Relaxed structures: Mg2SiO4

In Mg2SiO4, one Mg atom in 12 (6-fold site) was replaced by Mn or Ga. All runs used one cell of 42 atoms, in which the atoms and the lattice relaxed.

Mg2SiO4 (Cmc21), relaxed in HSE12:
{"group": "Cmc2_1", "cell": {"a": 2.752, "b": 9.35, "c": 9.333}, "sites": [["Mg", "4a", 0, 0.1088, 0.0004], ["Mg", "4a", 0, 0.3611, 0.1687], ["O", "4a", 0, 0.0064, 0.2527], ["O", "4a", 0, 0.247, 0.3605], ["O", "4a", 0, 0.2948, 0.6419], ["O", "4a", 0, 0.4549, 0.9772], ["Si", "4a", 0, 0.3732, 0.8139]]}

Mn substituting for Mg (6-fold site) in Mg2SiO4 (Cmc21), 1 in 12, spin-polarized, relaxed in HSE06:
42
Lattice="4.1461 4.7145 -0.0007 -4.1461 4.7145 -0.0007 0 -0.0014 9.387" pbc="T T T"
Mg 1.382 5.686 0.041
O -1.356 1.883 1.33
O 1.382 1.915 1.345
O -0.026 6.598 1.329
Mn -2.764 3.419 1.482
Mg -0.002 3.391 1.604
Mg 2.766 3.391 1.604
O -0.022 0.066 2.428
O -1.36 4.78 2.428
O 1.382 4.756 2.375
Si -2.764 5.909 2.965
Si 0 5.895 2.963
Si 2.764 5.895 2.963
O -0.004 2.326 3.394
O -1.378 7.041 3.394
O 1.382 7.003 3.386
O -2.764 5.145 4.495
O 0.01 5.137 4.497
O 2.754 5.137 4.497
Mg -1.377 3.704 4.692
Mg 1.382 3.69 4.71
Mg -0.005 8.418 4.691
O 0.003 2.781 6.03
O -1.385 7.495 6.029
O 1.382 7.498 6.011
Mg -2.764 6.032 6.281
Mg 0 6.033 6.274
Mg 2.764 6.033 6.274
O -1.368 4.654 7.038
O -0.014 9.369 7.038
O 1.382 4.657 7.079
Si -2.764 3.522 7.605
Si -0.002 3.528 7.633
Si 2.766 3.528 7.633
O -1.39 2.403 8.072
O 1.382 2.397 8.079
O 0.008 7.118 8.071
O -2.764 4.364 9.087
O -0.015 4.279 9.176
O 2.779 4.279 9.176
Mg -0.006 1.054 9.358
Mg -1.376 5.769 9.357

Mn substituting for Mg (6-fold site) in Mg2SiO4 (Cmc21), 1 in 12, spin-polarized, relaxed in PBEsol:
42
Lattice="4.163 4.7233 0.001 -4.163 4.7233 0.001 0 0.002 9.4093" pbc="T T T"
Mg 1.388 5.714 0.01
O -1.367 1.89 1.332
O 1.388 1.923 1.344
O -0.021 6.613 1.333
Mn -2.775 3.416 1.47
Mg -0.007 3.405 1.607
Mg 2.782 3.405 1.607
O -0.018 0.062 2.435
O -1.37 4.786 2.436
O 1.388 4.763 2.393
Si -2.775 5.915 2.97
Si 0.002 5.911 2.977
Si 2.773 5.911 2.977
O -0.006 2.343 3.406
O 1.388 7.036 3.398
O -1.382 7.066 3.407
O -2.775 5.158 4.512
O 0.01 5.15 4.516
O 2.765 5.15 4.516
Mg -1.384 3.707 4.689
Mg 1.388 3.691 4.704
Mg -0.004 8.431 4.69
O 0.003 2.79 6.043
O -1.39 7.513 6.044
O 1.388 7.513 6.023
Mg -2.775 6.044 6.298
Mg 0 6.044 6.292
Mg 2.776 6.044 6.292
O -1.377 4.67 7.065
O 1.388 4.675 7.104
O -0.01 9.393 7.066
Si -2.775 3.529 7.625
Si -0.001 3.535 7.656
Si 2.777 3.535 7.656
O -1.397 2.397 8.098
O 1.388 2.393 8.105
O 0.009 7.121 8.099
O -2.775 4.363 9.126
O -0.014 4.291 9.204
O 2.79 4.291 9.204
Mg -0.004 1.056 9.384
Mg -1.383 5.78 9.385

Mn substituting for Mg (6-fold site) in Mg2SiO4 (Cmc21), 1 in 12, spin-polarized, relaxed in r2SCAN:
42
Lattice="4.1528 4.7128 -0.0003 -4.1528 4.7128 -0.0003 0 -0.0007 9.3994" pbc="T T T"
Mg 1.384 5.698 0.019
O -1.359 1.884 1.332
O 1.384 1.918 1.347
O -0.025 6.597 1.332
Mn -2.769 3.417 1.476
Mg -0.004 3.395 1.606
Mg 2.772 3.395 1.606
O -0.022 0.064 2.434
O -1.363 4.777 2.434
O 1.384 4.752 2.385
Si -2.769 5.907 2.97
Si 0.001 5.895 2.971
Si 2.767 5.895 2.971
O -0.005 2.334 3.402
O -1.38 7.047 3.402
O 1.384 7.011 3.394
O -2.769 5.145 4.503
O 0.01 5.137 4.507
O 2.759 5.137 4.507
Mg -1.38 3.696 4.687
Mg 1.384 3.682 4.705
Mg -0.005 8.408 4.687
O 0.003 2.778 6.038
O -1.387 7.491 6.038
O 1.384 7.493 6.018
Mg -2.769 6.027 6.291
Mg 0 6.027 6.283
Mg 2.768 6.027 6.283
O -1.371 4.655 7.051
O 1.384 4.66 7.093
O -0.013 9.368 7.051
Si -2.769 3.52 7.615
Si -0.002 3.526 7.646
Si 2.77 3.526 7.646
O -1.394 2.394 8.086
O 1.384 2.389 8.093
O 0.009 7.107 8.086
O -2.769 4.36 9.102
O -0.015 4.277 9.191
O 2.784 4.277 9.191
Mg -0.006 1.058 9.369
Mg -1.379 5.771 9.368

Mn substituting for Mg (6-fold site) in Mg2SiO4 (Cmc21), 1 in 12, spin-polarized, relaxed in r2SCAN+rVV10:
42
Lattice="4.1448 4.6994 -0.0002 -4.1448 4.6994 -0.0002 0 -0.0004 9.3814" pbc="T T T"
Mg 1.382 5.688 0.007
O -1.356 1.879 1.329
O 1.382 1.913 1.344
O -0.026 6.578 1.329
Mn -2.763 3.409 1.471
Mg -0.004 3.388 1.602
Mg 2.767 3.388 1.602
O -0.021 0.062 2.433
O 1.382 4.737 2.385
O -1.36 4.761 2.432
Si -2.763 5.89 2.965
Si 0.002 5.879 2.966
Si 2.761 5.879 2.966
O -0.005 2.333 3.398
O -1.377 7.033 3.398
O 1.382 6.998 3.39
O -2.763 5.131 4.498
O 0.01 5.123 4.501
O 2.753 5.123 4.501
Mg -1.377 3.68 4.671
Mg 1.382 3.666 4.689
Mg -0.004 8.38 4.671
O 0.003 2.77 6.026
O -1.385 7.469 6.026
O 1.382 7.471 6.006
Mg -2.763 6.008 6.279
Mg 0 6.008 6.271
Mg 2.763 6.008 6.271
O -1.368 4.643 7.04
O -0.013 9.343 7.04
O 1.382 4.649 7.083
Si -2.763 3.51 7.601
Si -0.002 3.516 7.632
Si 2.765 3.516 7.632
O -1.391 2.381 8.074
O 1.382 2.377 8.08
O 0.01 7.081 8.074
O -2.763 4.349 9.086
O -0.016 4.265 9.176
O 2.779 4.265 9.176
Mg -0.006 1.06 9.346
Mg -1.376 5.759 9.345

Mn substituting for Mg (6-fold site) in Mg2SiO4 (Cmc21), 1 in 12, spin-polarized, relaxed in HSE12:
42
Lattice="4.135 4.7021 -0.0009 -4.135 4.7021 -0.0009 0 -0.0018 9.3658" pbc="T T T"
Mg 1.378 5.674 0.036
O -1.352 1.879 1.328
O 1.378 1.911 1.343
O -0.026 6.581 1.327
Mn -2.757 3.412 1.48
Mg -0.001 3.383 1.6
Mg 2.758 3.383 1.6
O -0.022 0.067 2.422
O 1.378 4.744 2.37
O -1.356 4.769 2.421
Si -2.757 5.895 2.959
Si 0 5.879 2.956
Si 2.756 5.879 2.956
O -0.004 2.32 3.387
O -1.375 7.022 3.386
O 1.378 6.984 3.38
O -2.757 5.132 4.484
O 0.01 5.123 4.486
O 2.747 5.123 4.486
Mg -1.373 3.692 4.682
Mg 1.378 3.678 4.698
Mg -0.005 8.394 4.681
O 0.003 2.772 6.017
O -1.382 7.474 6.016
O 1.378 7.477 5.998
Mg -2.757 6.015 6.267
Mg 0.001 6.015 6.259
Mg 2.756 6.015 6.259
O -1.364 4.64 7.021
O -0.014 9.342 7.02
O 1.378 4.643 7.064
Si -2.757 3.513 7.588
Si -0.002 3.518 7.616
Si 2.759 3.518 7.616
O -1.386 2.396 8.054
O 1.378 2.39 8.061
O 0.008 7.098 8.053
O -2.757 4.354 9.064
O -0.016 4.267 9.155
O 2.772 4.267 9.155
Mg -0.006 1.053 9.338
Mg -1.372 5.755 9.337

Ga substituting for Mg (6-fold site) in Mg2SiO4 (Cmc21), 1 in 12, spin-polarized, relaxed in HSE06:
42
Lattice="4.1485 4.7236 0.0171 -4.1485 4.7236 0.0171 0 0.0338 9.4362" pbc="T T T"
Mg 0.006 1.029 0.044
Mg -1.388 5.752 0.061
O -1.388 1.907 1.322
O 0.005 6.631 1.339
O 1.383 1.934 1.371
Ga -2.766 3.294 1.42
Mg -0.012 3.434 1.646
Mg 2.778 3.434 1.646
O -0.081 0.142 2.473
O 1.383 4.779 2.457
O -1.302 4.865 2.49
Si -2.766 5.917 2.993
Si 0.01 5.923 3.036
Si 2.756 5.923 3.036
O -0.02 2.37 3.423
O 1.383 7.028 3.426
O -1.363 7.094 3.44
O -2.766 5.18 4.533
O 0.019 5.178 4.576
O 2.746 5.178 4.576
Mg -1.369 3.745 4.734
Mg 1.383 3.707 4.71
Mg -0.014 8.469 4.751
O 0.012 2.811 6.082
O -1.394 7.535 6.099
O 1.383 7.532 6.052
Mg -2.766 6.071 6.337
Mg -0.004 6.067 6.331
Mg 2.77 6.067 6.331
O -1.371 4.673 7.072
O -0.012 9.397 7.089
O 1.383 4.704 7.178
Si -2.766 3.558 7.616
Si -0.005 3.548 7.69
Si 2.771 3.548 7.69
O -1.402 2.423 8.11
O 1.383 2.426 8.139
O 0.019 7.147 8.127
O -2.766 4.385 9.11
O -0.031 4.307 9.238
O 2.796 4.307 9.238
Mg 1.383 5.711 9.314

Ga substituting for Mg (6-fold site) in Mg2SiO4 (Cmc21), 1 in 12, spin-polarized, relaxed in PBEsol:
42
Lattice="4.1701 4.7383 0.0133 -4.1701 4.7383 0.0133 0 0.0263 9.4467" pbc="T T T"
Mg 0.003 1.044 0.014
Mg -1.393 5.783 0.027
O -1.39 1.905 1.326
O 0 6.643 1.34
O 1.39 1.94 1.362
Ga -2.78 3.335 1.447
Mg -0.013 3.438 1.636
Mg 2.793 3.438 1.636
O 1.39 4.787 2.447
O -0.065 0.118 2.466
O -1.325 4.857 2.48
Si -2.78 5.936 2.991
Si 0.008 5.937 3.03
Si 2.772 5.937 3.03
O -0.016 2.375 3.426
O -1.374 7.113 3.44
O 1.39 7.06 3.43
O -2.78 5.191 4.538
O 0.018 5.187 4.574
O 2.762 5.187 4.574
Mg -1.378 3.747 4.729
Mg 1.39 3.711 4.712
Mg -0.012 8.485 4.743
O 0.009 2.814 6.08
O 1.39 7.55 6.054
O -1.399 7.552 6.094
Mg -2.78 6.082 6.34
Mg -0.003 6.08 6.335
Mg 2.783 6.08 6.335
O -1.376 4.689 7.082
O -0.014 9.427 7.096
O 1.39 4.714 7.172
Si -2.78 3.559 7.634
Si -0.003 3.558 7.696
Si 2.783 3.558 7.696
O -1.407 2.419 8.126
O 1.39 2.42 8.148
O 0.017 7.158 8.14
O -2.78 4.4 9.131
O -0.027 4.318 9.249
O 2.807 4.318 9.249
Mg 1.39 5.735 9.365

Ga substituting for Mg (6-fold site) in Mg2SiO4 (Cmc21), 1 in 12, spin-polarized, relaxed in r2SCAN:
42
Lattice="4.1558 4.7241 0.0174 -4.1558 4.7241 0.0174 0 0.0345 9.4487" pbc="T T T"
Mg 0.006 1.037 0.034
Mg -1.391 5.761 0.052
O -1.39 1.909 1.322
O 0.005 6.634 1.339
O 1.385 1.938 1.373
Ga -2.771 3.292 1.413
Mg -0.015 3.438 1.648
Mg 2.785 3.438 1.648
O -0.082 0.142 2.48
O 1.385 4.778 2.462
O -1.303 4.866 2.498
Si -2.771 5.916 2.997
Si 0.01 5.926 3.045
Si 2.761 5.926 3.045
O -0.023 2.38 3.431
O 1.385 7.037 3.434
O -1.362 7.104 3.448
O -2.771 5.182 4.541
O 0.02 5.179 4.586
O 2.75 5.179 4.586
Mg -1.371 3.739 4.73
Mg 1.385 3.701 4.711
Mg -0.015 8.463 4.747
O 0.012 2.809 6.09
O -1.397 7.533 6.108
O 1.385 7.53 6.061
Mg -2.771 6.068 6.346
Mg -0.004 6.065 6.341
Mg 2.774 6.065 6.341
O -1.373 4.676 7.083
O -0.013 9.4 7.101
O 1.385 4.706 7.189
Si -2.771 3.557 7.627
Si -0.005 3.547 7.702
Si 2.776 3.547 7.702
O -1.404 2.417 8.124
O 0.019 7.141 8.142
O 1.385 2.419 8.154
O -2.771 4.386 9.122
O -0.031 4.308 9.253
O 2.802 4.308 9.253
Mg 1.385 5.716 9.327

Ga substituting for Mg (6-fold site) in Mg2SiO4 (Cmc21), 1 in 12, spin-polarized, relaxed in r2SCAN+rVV10:
42
Lattice="4.1475 4.711 0.0176 -4.1475 4.711 0.0176 0 0.0349 9.4281" pbc="T T T"
Mg 0.005 1.041 0.024
Mg -1.388 5.752 0.042
O -1.387 1.906 1.319
O 0.004 6.617 1.337
O 1.383 1.934 1.368
Ga -2.765 3.291 1.406
Mg -0.015 3.431 1.644
Mg 2.78 3.431 1.644
O -0.08 0.14 2.478
O 1.383 4.766 2.456
O -1.302 4.851 2.496
Si -2.765 5.9 2.991
Si 0.01 5.912 3.039
Si 2.755 5.912 3.039
O -0.023 2.379 3.427
O 1.383 7.024 3.432
O -1.36 7.09 3.444
O -2.765 5.168 4.535
O 0.021 5.164 4.578
O 2.744 5.164 4.578
Mg -1.368 3.723 4.71
Mg 1.383 3.685 4.698
Mg -0.014 8.434 4.728
O 1.383 7.508 6.047
O 0.011 2.8 6.076
O -1.394 7.511 6.094
Mg -2.765 6.048 6.332
Mg -0.004 6.046 6.328
Mg 2.769 6.046 6.328
O -1.37 4.665 7.071
O -0.013 9.376 7.089
O 1.383 4.693 7.174
Si -2.765 3.546 7.611
Si -0.005 3.538 7.686
Si 2.77 3.538 7.686
O -1.401 2.404 8.111
O 1.383 2.407 8.139
O 0.018 7.115 8.128
O -2.765 4.375 9.104
O -0.031 4.296 9.236
O 2.796 4.296 9.236
Mg 1.383 5.704 9.31

Ga substituting for Mg (6-fold site) in Mg2SiO4 (Cmc21), 1 in 12, spin-polarized, relaxed in HSE12:
42
Lattice="4.1371 4.7126 0.0174 -4.1371 4.7126 0.0174 0 0.0344 9.4129" pbc="T T T"
Mg 0.006 1.026 0.048
Mg -1.385 5.739 0.065
O -1.385 1.906 1.319
O 0.006 6.618 1.337
O 1.379 1.932 1.369
Ga -2.758 3.283 1.413
Mg -0.011 3.428 1.643
Mg 2.77 3.428 1.643
O -0.082 0.146 2.466
O 1.379 4.77 2.45
O -1.297 4.859 2.483
Si -2.758 5.904 2.986
Si 0.01 5.91 3.03
Si 2.748 5.91 3.03
O -0.02 2.366 3.416
O 1.379 7.011 3.419
O -1.359 7.078 3.433
O -2.758 5.168 4.521
O 0.02 5.165 4.565
O 2.738 5.165 4.565
Mg -1.365 3.735 4.723
Mg 1.379 3.696 4.697
Mg -0.014 8.448 4.74
O 1.379 7.514 6.038
O 0.012 2.804 6.068
O -1.391 7.517 6.086
Mg -2.758 6.056 6.323
Mg -0.004 6.052 6.316
Mg 2.762 6.052 6.316
O -1.367 4.66 7.054
O -0.012 9.373 7.072
O 1.379 4.692 7.161
Si -2.758 3.551 7.597
Si -0.005 3.539 7.672
Si 2.764 3.539 7.672
O -1.399 2.418 8.091
O 1.379 2.422 8.12
O 0.02 7.131 8.108
O -2.758 4.375 9.086
O -0.031 4.298 9.216
O 2.789 4.298 9.216
Mg 1.379 5.699 9.286
